Orthorhombic NdNi10Ga3 from first principles

The starting structure is that of PrCo10Ga3 (Fmm2), with Pr replaced by Nd, and Co replaced by Ni.

VASP relaxed the atoms and the lattice in PBE, with PBE PAW potentials (Ni_pv, Ga_d, Nd_3), a 520 eV cutoff, Gaussian smearing of 0.1 eV and 4×4×4 k-points along the computed cell's own vectors. The spins are collinear and spin–orbit coupling is left out, so no moment has an orbital part. An atom's moment is the part within a sphere round it, so the atoms' moments needn't add up to the cell's.

Computing times, on virtual CPUs of a shared Intel Xeon server
Method | k-points | Work | Runs | Total CPU time
PBE (VASP) | 4×4×4 | 1 cell of 28 atoms, relaxed | 2 | 4.6 h
A total includes any relaxation, mostly from another method's geometry, and further runs for band edges, spin states, other properties or references, whose cells and meshes can differ.

The 4f electrons of Nd are frozen in the core, as in Nd³⁺, so no computed moment includes theirs. By Hund's rules the free ion has 3.27 μB, from spin and orbit together, and a crystal's field can lower that. The PBE formation energy is against the pure elements, each relaxed by the same method, and has no fitted corrections. In a test on known compounds, such values lay typically 0.05 eV per atom from measured enthalpies, and over 0.18 in one case of ten. It doesn't show whether the crystal is stable against other compounds.

The crystal is orthorhombic (Fmm2). Its 28-atom cell in fractional coordinates:
a, b, c = 8.077, 8.051, 7.998 Å; α, β, γ = 60.44°, 60.1°, 59.46°
Ni 0.002 0.002 0.998
Ni 0.4998 0.4998 0.5002
Ni 0.7985 0.5581 0.4419
Ni 0.5581 0.7985 0.2015
Ni 0.0617 0.2945 0.9383
Ni 0.2945 0.0617 0.7055
Ni 0.2013 0.4362 0.5638
Ni 0.4362 0.2013 0.7987
Ni 0.9395 0.7065 0.0605
Ni 0.7065 0.9395 0.2935
Ni 0.706 0.2977 0.0622
Ni 0.2977 0.706 0.9342
Ni 0.7976 0.2045 0.5639
Ni 0.2045 0.7976 0.434
Ni 0.566 0.4361 0.7955
Ni 0.4361 0.566 0.2024
Ni 0.0658 0.9378 0.7023
Ni 0.9378 0.0658 0.294
Ni 0.2945 0.9392 0.0608
Ni 0.9392 0.2945 0.7055
Ga 0.4452 0.8012 0.5548
Ga 0.8012 0.4452 0.1988
Ga 0.7017 0.0613 0.9387
Ga 0.0613 0.7017 0.2983
Ga 0.5582 0.1994 0.4418
Ga 0.1994 0.5582 0.8006
Nd 0.7448 0.7448 0.7552
Nd 0.2448 0.2448 0.2552

Spin moments in μB, without the 4f electrons of Nd, in the same order of atoms:
PBE: 0.00 0.00 0.00 0.00 0.00 0.00 0.00 0.00 0.00 0.00 0.00 0.00 0.00 0.00 0.00 0.00 0.00 0.00 0.00 0.00 0.00 0.00 0.00 0.00 0.00 0.00 0.00 0.00

Net spin moment of the 28-atom cell, without the 4f electrons of Nd: PBE gives 0.00 μB
Formation energy: PBE gives −0.334 eV/atom
Volume: PBE gives 13.13 Å³ per atom

In PBE the state given has no atom with a moment of 0.1 μB or more, and no gap or one of under 0.1 eV. Its spins started with sizes of 1.5 μB on Ni. The crystal was relaxed from a start with parallel spins. No antiparallel start was tried, and one might keep its moments. The relaxation kept the symmetry of the atoms and their starting spins. Any distortions of under 0.02 Å were then averaged out.